Relaxed structures: BeCu3O4

The amount of N in BeCu3O4 was varied, by putting it in place of one O atom (site 1 of 4) in cells of 32 and 8 atoms. In each cell the atoms and the lattice relaxed.

N substituting for O (site 1 of 4) in BeCu3O4 (P3m1), 6.25% N, spin-polarized, relaxed in PBEsol (VASP):
{"group": "P3m1", "cell": {"a": 5.863, "c": 10.522}, "sites": [["Be", "1b", "1/3", "2/3", 0.5056], ["Be", "3d", 0.3322, 0.1661, 0.501], ["Cu", "1a", 0, 0, 0.2799], ["Cu", "1a", 0, 0, 0.75], ["Cu", "1b", "1/3", "2/3", 0.9958], ["Cu", "3d", 0.0266, 0.5133, 0.2769], ["Cu", "3d", 0.3399, 0.1699, 0.0152], ["Cu", "3d", 0.5035, 0.007, 0.7405], ["N", "1a", 0, 0, 0.4569], ["O", "1a", 0, 0, 0.9285], ["O", "1b", "1/3", "2/3", 0.1711], ["O", "1b", "1/3", "2/3", 0.6621], ["O", "3d", 0.327, 0.1635, 0.6581], ["O", "3d", 0.3367, 0.1684, 0.1926], ["O", "3d", 0.5008, 0.0016, 0.461], ["O", "3d", 0.5036, 0.0072, 0.9189]]}

N substituting for O (site 1 of 4) in BeCu3O4 (P3m1), 25% N, relaxed in PBEsol (VASP):
8
Lattice="3.198 0 0 -1.599 2.7696 0 0 0 9.048" pbc="T T T"
O 0 1.846 1.878
Cu 1.599 0.923 2.421
N 1.599 0.923 4.347
Be 0 1.846 4.554
O 0 1.846 6.198
Cu 1.599 0.923 6.378
O 1.599 0.923 8.362
Cu 0 1.846 8.936
